Relaxed structures: HfZrZnIn

Hydrostatic pressure was applied to HfZrZnIn. The atoms and the lattice relaxed at each pressure.

HfZrZnIn (I4/mmm), relaxed in r2SCAN+D3(BJ)-ATM (our DFT code):
{"group": "I4/mmm", "cell": {"a": 4.314, "c": 16.841}, "sites": [["Hf", "4e", 0, 0, 0.1388], ["In", "4c", 0, 0.5, 0], ["Zn", "4d", 0, 0.5, 0.25], ["Zr", "4e", 0, 0, 0.3651]]}

HfZrZnIn (I4/mmm), relaxed in rMS-RPBEl (VASP):
{"group": "I4/mmm", "cell": {"a": 4.318, "c": 16.973}, "sites": [["Hf", "4e", 0, 0, 0.1386], ["In", "4c", 0, 0.5, 0], ["Zn", "4d", 0, 0.5, 0.25], ["Zr", "4e", 0, 0, 0.3653]]}

HfZrZnIn (I4/mmm), at 5 GPa, relaxed in r2SCAN (our DFT code):
{"group": "I4/mmm", "cell": {"a": 4.268, "c": 16.669}, "sites": [["Hf", "4e", 0, 0, 0.1384], ["In", "4c", 0, 0.5, 0], ["Zn", "4d", 0, 0.5, 0.25], ["Zr", "4e", 0, 0, 0.3649]]}

HfZrZnIn (I4/mmm), at 5 GPa, relaxed in PBEsol (our DFT code):
{"group": "I4/mmm", "cell": {"a": 4.22, "c": 16.596}, "sites": [["Hf", "4e", 0, 0, 0.1383], ["In", "4c", 0, 0.5, 0], ["Zn", "4d", 0, 0.5, 0.25], ["Zr", "4e", 0, 0, 0.3645]]}

HfZrZnIn (I4/mmm), at 5 GPa, relaxed in r2SCAN+D3(BJ)-ATM (our DFT code):
{"group": "I4/mmm", "cell": {"a": 4.253, "c": 16.619}, "sites": [["Hf", "4e", 0, 0, 0.1383], ["In", "4c", 0, 0.5, 0], ["Zn", "4d", 0, 0.5, 0.25], ["Zr", "4e", 0, 0, 0.3649]]}

HfZrZnIn (I4/mmm), at 5 GPa, relaxed in rMS-RPBEl (VASP):
{"group": "I4/mmm", "cell": {"a": 4.26, "c": 16.679}, "sites": [["Hf", "4e", 0, 0, 0.1381], ["In", "4c", 0, 0.5, 0], ["Zn", "4d", 0, 0.5, 0.25], ["Zr", "4e", 0, 0, 0.3651]]}

HfZrZnIn (I4/mmm), at 5 GPa, relaxed in HSE06 (our DFT code):
{"group": "I4/mmm", "cell": {"a": 4.268, "c": 16.8}, "sites": [["Hf", "4e", 0, 0, 0.1394], ["In", "4c", 0, 0.5, 0], ["Zn", "4d", 0, 0.5, 0.25], ["Zr", "4e", 0, 0, 0.3669]]}

HfZrZnIn (I4/mmm), at 10 GPa, relaxed in r2SCAN (our DFT code):
{"group": "I4/mmm", "cell": {"a": 4.213, "c": 16.494}, "sites": [["Hf", "4e", 0, 0, 0.1382], ["In", "4c", 0, 0.5, 0], ["Zn", "4d", 0, 0.5, 0.25], ["Zr", "4e", 0, 0, 0.3648]]}

HfZrZnIn (I4/mmm), at 10 GPa, relaxed in PBEsol (our DFT code):
{"group": "I4/mmm", "cell": {"a": 4.169, "c": 16.412}, "sites": [["Hf", "4e", 0, 0, 0.1379], ["In", "4c", 0, 0.5, 0], ["Zn", "4d", 0, 0.5, 0.25], ["Zr", "4e", 0, 0, 0.3644]]}

HfZrZnIn (I4/mmm), at 10 GPa, relaxed in r2SCAN+D3(BJ)-ATM (our DFT code):
{"group": "I4/mmm", "cell": {"a": 4.2, "c": 16.447}, "sites": [["Hf", "4e", 0, 0, 0.1381], ["In", "4c", 0, 0.5, 0], ["Zn", "4d", 0, 0.5, 0.25], ["Zr", "4e", 0, 0, 0.3647]]}

HfZrZnIn (I4/mmm), at 10 GPa, relaxed in rMS-RPBEl (VASP):
{"group": "I4/mmm", "cell": {"a": 4.209, "c": 16.471}, "sites": [["Hf", "4e", 0, 0, 0.1379], ["In", "4c", 0, 0.5, 0], ["Zn", "4d", 0, 0.5, 0.25], ["Zr", "4e", 0, 0, 0.3649]]}

HfZrZnIn (I4/mmm), at 10 GPa, relaxed in HSE06 (our DFT code):
{"group": "I4/mmm", "cell": {"a": 4.213, "c": 16.605}, "sites": [["Hf", "4e", 0, 0, 0.1392], ["In", "4c", 0, 0.5, 0], ["Zn", "4d", 0, 0.5, 0.25], ["Zr", "4e", 0, 0, 0.3666]]}

HfZrZnIn (I4/mmm), at 15 GPa, relaxed in r2SCAN (our DFT code):
{"group": "I4/mmm", "cell": {"a": 4.165, "c": 16.344}, "sites": [["Hf", "4e", 0, 0, 0.1379], ["In", "4c", 0, 0.5, 0], ["Zn", "4d", 0, 0.5, 0.25], ["Zr", "4e", 0, 0, 0.3646]]}

HfZrZnIn (I4/mmm), at 15 GPa, relaxed in PBEsol (our DFT code):
{"group": "I4/mmm", "cell": {"a": 4.124, "c": 16.255}, "sites": [["Hf", "4e", 0, 0, 0.1376], ["In", "4c", 0, 0.5, 0], ["Zn", "4d", 0, 0.5, 0.25], ["Zr", "4e", 0, 0, 0.3643]]}

HfZrZnIn (I4/mmm), at 15 GPa, relaxed in r2SCAN+D3(BJ)-ATM (our DFT code):
{"group": "I4/mmm", "cell": {"a": 4.153, "c": 16.3}, "sites": [["Hf", "4e", 0, 0, 0.1379], ["In", "4c", 0, 0.5, 0], ["Zn", "4d", 0, 0.5, 0.25], ["Zr", "4e", 0, 0, 0.3645]]}

HfZrZnIn (I4/mmm), at 15 GPa, relaxed in rMS-RPBEl (VASP):
{"group": "I4/mmm", "cell": {"a": 4.159, "c": 16.326}, "sites": [["Hf", "4e", 0, 0, 0.1378], ["In", "4c", 0, 0.5, 0], ["Zn", "4d", 0, 0.5, 0.25], ["Zr", "4e", 0, 0, 0.3648]]}

HfZrZnIn (I4/mmm), at 15 GPa, relaxed in HSE06 (our DFT code):
{"group": "I4/mmm", "cell": {"a": 4.167, "c": 16.429}, "sites": [["Hf", "4e", 0, 0, 0.1387], ["In", "4c", 0, 0.5, 0], ["Zn", "4d", 0, 0.5, 0.25], ["Zr", "4e", 0, 0, 0.3663]]}
